Tl3GaP4 (Pm)

This crystal was modelled from In3GaP4 (Pm; itself made from InP by substitution) by replacing In by Tl.

How was it computed?
The geometry is from r2SCAN (our DFT code, 500 eV cutoff) under symmetry constraints. Values from PBEsol (our DFT code) and the machine-learned potential SevenNet-0 follow a separate relaxation.

Computing times, on virtual CPUs of a shared Intel Xeon server
Method | k-points | One run
r2SCAN (our DFT code) | 6×9×5 | 4 min on 2 CPUs
r2SCAN (VASP) | 6×9×5 | not given
PBEsol (our DFT code) | 6×9×5 | 4.7 min on 1 CPU
HSE06 (our DFT code) | 6×9×5 | 3.2 min on 8 CPUs
SevenNet-0 | n/a | under 1 s on 1 CPU
One run is the wall time to compute the 8-atom cell from scratch, at fixed geometry with those k-points, plus any analysis of its bands, orbitals and charges, which differs between methods.

The formation energy's elemental references include orthorhombic P.

What does the calculation predict?
Property | Method and value
Formation energy (eV/atom) | r2SCAN gives 0.017, PBEsol gives 0.090, SevenNet-0 gives 0.078
Volume per atom (Å³) | r2SCAN gives 25.56, PBEsol gives 25.18, SevenNet-0 gives 27.03
Bulk modulus (GPa) | SevenNet-0 gives 56

It has no band gap in r2SCAN.

What is known of its stability?
At 0 K, SevenNet-0 finds no imaginary vibration in a supercell of 32 atoms.

Where are the atoms?
The crystal is monoclinic (Pm). Its primitive cell in JSON:
{"lattice_angstrom": [[6.8428, 0.0, -0.0005], [0.0, 4.1428, 0.0], [-0.0006, 0.0, 7.2144]], "species": ["P", "P", "P", "P", "Ga", "Tl", "Tl", "Tl"], "fractional": [[0.1524, 0.5, 0.1691], [0.6194, 0.5, 0.8555], [0.1193, 0.0, 0.6636], [0.6124, 0.0, 0.3133], [0.5006, 0.5, 0.1656], [0.0002, 0.5, 0.8415], [0.4998, 0.0, 0.6656], [0.9959, 0.0, 0.3258]]}

Tl has 4 P at 2.57 to 2.66 Å; Ga has 4 P at 2.38 to 2.45 Å.